Zr2WTi2C5 (R3m)

The starting structure is that of WTi4C5 (R-3m), with 1/2 of the Ti replaced by Zr in one ordered arrangement.

Method
We optimised the atoms and lattice with plane-wave r2SCAN in VASP, keeping the symmetry. For comparison we relaxed it with PBEsol (VASP) and the machine-learned potential PET-OMat-S.

Computing times, on virtual CPUs of a shared Intel Xeon server
Method | k-points | One run
r2SCAN (VASP) | 11×11×11 | 4.2 min on 4 CPUs
PBEsol (VASP) | 11×11×11 | 3.8 min on 2 CPUs
OFR2 (VASP) | 11×11×11 | 3.2 min on 4 CPUs
revTPSS (VASP) | 11×11×11 | 11 min on 2 CPUs
PET-OMat-S | n/a | under 1 s on 1 CPU
One run is the wall time to compute the 10-atom cell from scratch, at fixed geometry with those k-points, plus any analysis of its bands, orbitals and charges, which differs between methods.

The formation energy's elemental references include diamond-cubic C. The density of states is a broadened average over interpolated bands, and can be 20% or more from the value at the Fermi level itself.

Structure
The crystal is trigonal (R3m). Its primitive cell in extended XYZ format, in Å:
10
Lattice="0 -1.5879 -2.7503 0 -3.1758 0 -12.9632 1.5879 0.9168" pbc="T T T"
C -2.604 -1.588 -0.917
C -10.303 -1.588 -0.917
C -12.766 -3.176 -1.834
C -5.405 -3.176 -1.834
C -7.835 0 0
Ti -9.08 -3.176 -1.834
Ti -11.532 0 0
Zr -1.185 -3.176 -1.834
Zr -3.968 0 0
W -6.62 -1.588 -0.917

Properties
Property | r2SCAN | PBEsol | PET-OMat-S
Formation energy (eV/atom) | −0.809 | −0.714 | −0.689
Volume per atom (Å³) | 11.32 | 11.06 | 11.33
Bulk modulus (GPa) | n/a | n/a | 250
Density of states at E_F (states/eV per atom) | 0.22 | 0.26 | n/a

It has no band gap in r2SCAN, and the states at the Fermi level are mainly W d, Ti d and C p.

Stability
At 0 K, PET-OMat-S finds no imaginary vibration in a supercell of 40 atoms.